Computed properties of VNbCN (P-6m2)

This crystal was modelled from TaNbCN (P3m1; itself made from NbN by substitution) by replacing Ta by V.

How was it computed?
The geometry is from PBEsol (VASP, 520 eV cutoff) under symmetry constraints. Values from the machine-learned potential PET-MAD-S 1.6, r2SCAN (VASP) and PBE (GPAW) follow a separate relaxation.

Computing times, on virtual CPUs of a shared server
Method | k-points | One run
PBEsol (VASP) | 13×13×7 | not given
PBE (GPAW) | 13×13×7 | 2.3 min on 2 CPUs
r2SCAN (VASP) | 13×13×7 | not given
PET-MAD-S 1.6 | n/a | under 1 s on 1 CPU
One run is the wall time to compute the 4-atom cell from scratch, at fixed geometry with those k-points, plus any analysis of its bands, orbitals and charges, which differs between methods.

The cell's proportions changed by 50% as it relaxed. The density of states is a broadened average over interpolated bands, and can be 20% or more from the value at the Fermi level itself. The formation energy's elemental references include diamond-cubic C.

Where are the atoms?
The crystal is hexagonal (P-6m2). Its primitive cell in fractional coordinates:
a, b, c = 3.525, 3.525, 4.235 Å; α, β, γ = 90°, 90°, 120°
C 0.6667 0.3333 0.9425
N 0.3333 0.6667 0.4425
Nb 0.6667 0.3333 0.4425
V 0.3333 0.6667 0.9425

What is known of its stability?
At 0 K, PBEsol finds no imaginary vibration at the zone centre.

What does the calculation predict?
Property | Method and value
Formation energy (eV/atom) | PBEsol gives −0.769, PET-MAD-S 1.6 gives −0.812, r2SCAN gives −0.839, PBE gives −0.687
Volume per atom (Å³) | PBEsol gives 11.39, PET-MAD-S 1.6 gives 11.71, r2SCAN gives 11.61, PBE gives 11.70
Bulk modulus (GPa) | PBEsol gives 264, PET-MAD-S 1.6 gives 235
Density of states at E_F (states/eV per atom) | PBEsol gives 0.51, r2SCAN gives 0.51, PBE gives 0.53
Shear modulus (GPa) | PBEsol gives 102, PET-MAD-S 1.6 gives 78
Debye temperature from elasticity (K) | PBEsol gives 603, PET-MAD-S 1.6 gives 530

It has no band gap in PBEsol, and the states at the Fermi level are mainly V d and Nb d.